Crystal record: Ag2AlInSeS3 (P1)

This crystal was modelled from AgInSe2 (I-42d) by replacing 75% of the Se by S in an ordered pattern, then replacing 50% of the In by Al in an ordered pattern.

Our DFT code relaxed the cell in HSE06, with our DFT code's soft PAW datasets, plane waves to 420 eV, Gaussian smearing of 0.02 eV, and energies, forces and stresses corrected to twice the k-points along each axis by r2SCAN's change. A copy was also relaxed with r2SCAN (our DFT code) and the machine-learned potential SevenNet-0+D3(BJ).

Computing times, on virtual CPUs of a shared AMD EPYC server
Method | k-points | One run
HSE06 (our DFT code) | 4×4×4 | 2.7 min on 2 CPUs
r2SCAN (our DFT code) | 6×6×6 | 2.6 min on 2 CPUs
SCAN (VASP) | 6×6×6 | not given
mTASK (VASP) | 6×6×6 | not given
TPSSh (VASP) | 3×3×3 | not given
SevenNet-0+D3(BJ) | n/a | under 1 s on 1 CPU
One run is the wall time to compute the 8-atom cell from scratch, at fixed geometry with those k-points, plus any analysis of its bands, orbitals and charges, which differs between methods. Semilocal runs correct the energies, forces and stresses of HSE06 (our DFT code) for a coarse k-mesh, and a single run's time leaves them out.

The formation energy's elemental references include the S8 molecule.

The crystal is triclinic (P1). Its primitive cell in POSCAR format:
Ag2AlInSeS3
1.0
-4.4277 1.1933 5.1704
-4.4509 -5.2439 -0.1102
6.8645 -0.0963 0.1217
S Se Ag Al In
3 1 2 1 1
Direct
0.5852 0.6396 0.4873
0.3659 0.8552 0.9565
0.1509 0.1075 0.5241
0.8998 0.4035 0.0381
0.7412 0.2471 0.4774
0.0029 0.9816 0.0019
0.2583 0.7612 0.5138
0.4957 0.5042 0.0008

At 0 K, HSE06 finds no imaginary vibration at the zone centre.

Property | Method and value
Band gap (eV) | HSE06 gives 2.09, r2SCAN gives 1.45
Formation energy (eV/atom) | HSE06 gives −0.714, r2SCAN gives −0.730, SevenNet-0+D3(BJ) gives −0.600
Volume per atom (Å³) | HSE06 gives 23.87, r2SCAN gives 23.67, SevenNet-0+D3(BJ) gives 23.36
Bulk modulus (GPa) | SevenNet-0+D3(BJ) gives 57
Harmonic-mean electron mass (m_e) | r2SCAN gives 0.184

In HSE06 the gap is direct. LDA in the program VASP disagrees on the band gap, giving 0.82 eV. PBEsol in our DFT code disagrees on the band gap, giving 0.85 eV.